Relaxed structures: Hf2TiSnS8

Sheets with different numbers of (100) layers were taken from layered Hf2TiSnS8, stacked as in the bulk. Indices refer to the conventional cell of the ordered crystal (Cm). Each sheet stands free in vacuum, and its atoms and in-plane lattice relaxed.

A sheet of Hf2TiSnS8 (Cm), 1 layer, relaxed in PBE+D3(BJ) (VASP):
12
Lattice="3.5706 0 0 0 12.4316 0 0 0 16.0017" pbc="T T F"
S 0 2.174 6.451
S 1.785 5.193 6.481
S 0 8.296 6.63
S 1.785 11.34 6.551
Ti 1.785 3.179 7.76
Sn 0 0.039 7.981
Hf 0 6.161 8.008
Hf 1.785 9.283 8.149
S 1.785 1.204 9.35
S 0 4.002 9.265
S 1.785 7.144 9.512
S 0 10.358 9.568

A sheet of Hf2TiSnS8 (Cm), 2 layers, relaxed in PBE+D3(BJ) (VASP):
24
Lattice="3.567 0 0 0 12.4251 0 0 0 21.7241" pbc="T T F"
S 0 2.187 6.486
S 1.783 5.148 6.491
S 1.783 11.349 6.494
S 0 8.249 6.557
Ti 1.783 3.167 7.831
Sn 0 0.032 7.943
Hf 0 6.149 7.994
Hf 1.783 9.266 8.056
S 0 4.019 9.311
S 1.783 1.161 9.352
S 1.783 7.162 9.47
S 0 10.325 9.481
S 0 2.019 12.224
S 1.783 11.446 12.224
S 1.783 5.115 12.341
S 0 8.186 12.298
Ti 0 0.022 13.52
Hf 1.783 2.991 13.745
Sn 1.783 9.299 13.745
Hf 0 6.109 13.853
S 1.783 0.853 15.026
S 0 10.464 15.109
S 0 3.988 15.239
S 1.783 7.172 15.289
